Relaxed structures: Mg3ZnO4

Biaxial strain was applied to Mg3ZnO4 in the (100) plane. Positive strain is tensile. Indices refer to the conventional cell of the ordered crystal (C2/m). On the cubic axes of the simpler crystal in which Mg and Zn aren't told apart, (100) is of the type {111}. The atoms and the rest of the lattice relaxed, so that the only stress is the imposed one.

Mg3ZnO4 (C2/m), -1.5% biaxial strain in the (100) plane, relaxed in r2SCAN (VASP):
{"group": "C2/m", "cell": {"a": 9.944, "b": 2.939, "c": 5.085, "beta": 99.86}, "sites": [["Mg", "2d", 0, 0.5, 0.5], ["Mg", "4i", 0.2479, 0.5, 0.249], ["O", "4i", 0.1259, 0, 0.3796], ["O", "4i", 0.1287, 0.5, 0.8716], ["Zn", "2a", 0, 0, 0]]}

Mg3ZnO4 (C2/m), -1.5% biaxial strain in the (100) plane, relaxed in PBEsol (VASP):
{"group": "C2/m", "cell": {"a": 9.969, "b": 2.946, "c": 5.096, "beta": 99.84}, "sites": [["Mg", "2d", 0, 0.5, 0.5], ["Mg", "4i", 0.2476, 0.5, 0.2488], ["O", "4i", 0.1259, 0, 0.3795], ["O", "4i", 0.1284, 0.5, 0.8719], ["Zn", "2a", 0, 0, 0]]}

Mg3ZnO4 (C2/m), -0.75% biaxial strain in the (100) plane, relaxed in r2SCAN (VASP):
{"group": "C2/m", "cell": {"a": 9.913, "b": 2.961, "c": 5.124, "beta": 99.97}, "sites": [["Mg", "2d", 0, 0.5, 0.5], ["Mg", "4i", 0.2479, 0.5, 0.249], ["O", "4i", 0.1259, 0, 0.3795], ["O", "4i", 0.1286, 0.5, 0.8717], ["Zn", "2a", 0, 0, 0]]}

Mg3ZnO4 (C2/m), -0.75% biaxial strain in the (100) plane, relaxed in PBEsol (VASP):
{"group": "C2/m", "cell": {"a": 9.936, "b": 2.969, "c": 5.135, "beta": 99.95}, "sites": [["Mg", "2d", 0, 0.5, 0.5], ["Mg", "4i", 0.2476, 0.5, 0.2486], ["O", "4i", 0.1259, 0, 0.3794], ["O", "4i", 0.1283, 0.5, 0.8719], ["Zn", "2a", 0, 0, 0]]}

Mg3ZnO4 (C2/m), +0.75% biaxial strain in the (100) plane, relaxed in r2SCAN (VASP):
{"group": "C2/m", "cell": {"a": 9.853, "b": 3.006, "c": 5.201, "beta": 100.18}, "sites": [["Mg", "2d", 0, 0.5, 0.5], ["Mg", "4i", 0.2479, 0.5, 0.2488], ["O", "4i", 0.1258, 0, 0.3795], ["O", "4i", 0.1283, 0.5, 0.8718], ["Zn", "2a", 0, 0, 0]]}

Mg3ZnO4 (C2/m), +0.75% biaxial strain in the (100) plane, relaxed in PBEsol (VASP):
{"group": "C2/m", "cell": {"a": 9.871, "b": 3.014, "c": 5.213, "beta": 100.17}, "sites": [["Mg", "2d", 0, 0.5, 0.5], ["Mg", "4i", 0.2476, 0.5, 0.2484], ["O", "4i", 0.1258, 0, 0.3793], ["O", "4i", 0.128, 0.5, 0.872], ["Zn", "2a", 0, 0, 0]]}

Mg3ZnO4 (C2/m), +1.5% biaxial strain in the (100) plane, relaxed in r2SCAN (VASP):
{"group": "C2/m", "cell": {"a": 9.823, "b": 3.028, "c": 5.24, "beta": 100.28}, "sites": [["Mg", "2d", 0, 0.5, 0.5], ["Mg", "4i", 0.2479, 0.5, 0.2487], ["O", "4i", 0.1258, 0, 0.3794], ["O", "4i", 0.1282, 0.5, 0.8718], ["Zn", "2a", 0, 0, 0]]}

Mg3ZnO4 (C2/m), +1.5% biaxial strain in the (100) plane, relaxed in PBEsol (VASP):
{"group": "C2/m", "cell": {"a": 9.839, "b": 3.036, "c": 5.251, "beta": 100.28}, "sites": [["Mg", "2d", 0, 0.5, 0.5], ["Mg", "4i", 0.2475, 0.5, 0.2483], ["O", "4i", 0.1258, 0, 0.3793], ["O", "4i", 0.1279, 0.5, 0.8721], ["Zn", "2a", 0, 0, 0]]}

Mg3ZnO4 (C2/m), +1.5% biaxial strain in the (100) plane, other dimensions held, relaxed in r2SCAN (VASP):
{"group": "C2/m", "cell": {"a": 9.888, "b": 3.028, "c": 5.24, "beta": 100.23}, "sites": [["Mg", "2d", 0, 0.5, 0.5], ["Mg", "4i", 0.2479, 0.5, 0.2487], ["O", "4i", 0.1258, 0, 0.3793], ["O", "4i", 0.1282, 0.5, 0.8719], ["Zn", "2a", 0, 0, 0]]}

Mg3ZnO4 (C2/m), +1.5% biaxial strain in the (100) plane, other dimensions held, relaxed in PBEsol (VASP):
{"group": "C2/m", "cell": {"a": 9.908, "b": 3.036, "c": 5.251, "beta": 100.21}, "sites": [["Mg", "2d", 0, 0.5, 0.5], ["Mg", "4i", 0.2475, 0.5, 0.2483], ["O", "4i", 0.1258, 0, 0.3792], ["O", "4i", 0.1279, 0.5, 0.8722], ["Zn", "2a", 0, 0, 0]]}
